Tetragonal Ba3CaP2O from first principles

Ba3CaP2O was modelled from Ba3ZnP2O (P4/mmm; itself made from Ba3ZnN2O by substitution) by replacing Zn by Cd, then replacing Cd by Ca.

VASP relaxed the cell in PBE, with PBE PAW potentials (O, P, Ca_sv, Ba_sv_GW), a 520 eV cutoff, Gaussian smearing of 0.1 eV. That geometry also served for r2SCAN (VASP). A copy was also relaxed with the machine-learned potential PET-OMat-S.

Computing times, on virtual CPUs of a shared server
Method | k-points | One run
PBE (VASP) | 9×9×4 | 3.3 min on 2 CPUs
r2SCAN (VASP) | 9×9×4 | 16 min on 2 CPUs
PET-OMat-S | n/a | under 1 s on 1 CPU
One run is the wall time to compute the 7-atom cell from scratch, at fixed geometry with those k-points, plus any analysis of its bands, orbitals and charges, which differs between methods.

A machine-learned potential finds that this structure, once disturbed, distorts and gains at least 113 meV per atom. The density of states is a broadened average over interpolated bands, and can be 20% or more from the value at the Fermi level itself. The formation energy's elemental references include orthorhombic P.

The crystal is tetragonal, P4/mmm (No. 123), with a = 4.534 Å, c = 11.711 Å. Its sites are O 1b (0, 0, 1/2); P 2h (1/2, 1/2, 0.2298); Ca 1c (1/2, 1/2, 0); Ba 2g (0, 0, 0.2770), 1d (1/2, 1/2, 1/2).

Formation energy (eV/atom): PBE gives −1.265
Volume per atom (Å³): PBE gives 34.39, PET-OMat-S gives 34.78
Density of states at E_F (states/eV per atom): PBE gives 0.22, r2SCAN gives 0.13

It has no band gap in PBE.

At 0 K, PET-OMat-S finds it unstable against strain.